Relaxed structures: TiPt3

In TiPt3, one Ti atom in 8 was replaced by Fe, Cu or Au. All runs used one cell of 32 atoms, in which the atoms and the lattice relaxed.

Fe substituting for Ti in TiPt3 (Pm-3m), 1 in 8, spin-polarized, relaxed in r2SCAN:
{"group": "Pm-3m", "cell": {"a": 7.832}, "sites": [["Fe", "1a", 0, 0, 0], ["Pt", "12i", 0, 0.2509, 0.2509], ["Pt", "12j", 0.2502, 0.2502, 0.5], ["Ti", "1b", 0.5, 0.5, 0.5], ["Ti", "3c", 0, 0.5, 0.5], ["Ti", "3d", 0, 0, 0.5]]}

Fe substituting for Ti in TiPt3 (Pm-3m), 1 in 8, spin-polarized, relaxed in PBEsol:
{"group": "Pm-3m", "cell": {"a": 7.788}, "sites": [["Fe", "1a", 0, 0, 0], ["Pt", "12i", 0, 0.2506, 0.2506], ["Pt", "12j", 0.2501, 0.2501, 0.5], ["Ti", "1b", 0.5, 0.5, 0.5], ["Ti", "3c", 0, 0.5, 0.5], ["Ti", "3d", 0, 0, 0.5]]}

Fe substituting for Ti in TiPt3 (Pm-3m), 1 in 8, spin-polarized, relaxed in HSE06:
{"group": "Pm-3m", "cell": {"a": 7.811}, "sites": [["Fe", "1a", 0, 0, 0], ["Pt", "12i", 0, 0.2512, 0.2512], ["Pt", "12j", 0.2502, 0.2502, 0.5], ["Ti", "1b", 0.5, 0.5, 0.5], ["Ti", "3c", 0, 0.5, 0.5], ["Ti", "3d", 0, 0, 0.5]]}

Cu substituting for Ti in TiPt3 (Pm-3m), 1 in 8, relaxed in r2SCAN:
{"group": "Pm-3m", "cell": {"a": 7.823}, "sites": [["Cu", "1a", 0, 0, 0], ["Pt", "12i", 0, 0.2516, 0.2516], ["Pt", "12j", 0.2504, 0.2504, 0.5], ["Ti", "1b", 0.5, 0.5, 0.5], ["Ti", "3c", 0, 0.5, 0.5], ["Ti", "3d", 0, 0, 0.5]]}

Cu substituting for Ti in TiPt3 (Pm-3m), 1 in 8, relaxed in PBEsol:
{"group": "Pm-3m", "cell": {"a": 7.781}, "sites": [["Cu", "1a", 0, 0, 0], ["Pt", "12i", 0, 0.2514, 0.2514], ["Pt", "12j", 0.2503, 0.2503, 0.5], ["Ti", "1b", 0.5, 0.5, 0.5], ["Ti", "3c", 0, 0.5, 0.5], ["Ti", "3d", 0, 0, 0.5]]}

Cu substituting for Ti in TiPt3 (Pm-3m), 1 in 8, relaxed in HSE06:
{"group": "Pm-3m", "cell": {"a": 7.8}, "sites": [["Cu", "1a", 0, 0, 0], ["Pt", "12i", 0, 0.2522, 0.2522], ["Pt", "12j", 0.2505, 0.2505, 0.5], ["Ti", "1b", 0.5, 0.5, 0.5], ["Ti", "3c", 0, 0.5, 0.5], ["Ti", "3d", 0, 0, 0.5]]}

Au substituting for Ti in TiPt3 (Pm-3m), 1 in 8, relaxed in r2SCAN:
{"group": "Pm-3m", "cell": {"a": 7.855}, "sites": [["Au", "1a", 0, 0, 0], ["Pt", "12i", 0, 0.2558, 0.2558], ["Pt", "12j", 0.2512, 0.2512, 0.5], ["Ti", "1b", 0.5, 0.5, 0.5], ["Ti", "3c", 0, 0.5, 0.5], ["Ti", "3d", 0, 0, 0.5]]}

Au substituting for Ti in TiPt3 (Pm-3m), 1 in 8, relaxed in PBEsol:
{"group": "Pm-3m", "cell": {"a": 7.81}, "sites": [["Au", "1a", 0, 0, 0], ["Pt", "12i", 0, 0.2553, 0.2553], ["Pt", "12j", 0.251, 0.251, 0.5], ["Ti", "1b", 0.5, 0.5, 0.5], ["Ti", "3c", 0, 0.5, 0.5], ["Ti", "3d", 0, 0, 0.5]]}

Au substituting for Ti in TiPt3 (Pm-3m), 1 in 8, relaxed in HSE06:
{"group": "Pm-3m", "cell": {"a": 7.831}, "sites": [["Au", "1a", 0, 0, 0], ["Pt", "12i", 0, 0.256, 0.256], ["Pt", "12j", 0.2512, 0.2512, 0.5], ["Ti", "1b", 0.5, 0.5, 0.5], ["Ti", "3c", 0, 0.5, 0.5], ["Ti", "3d", 0, 0, 0.5]]}
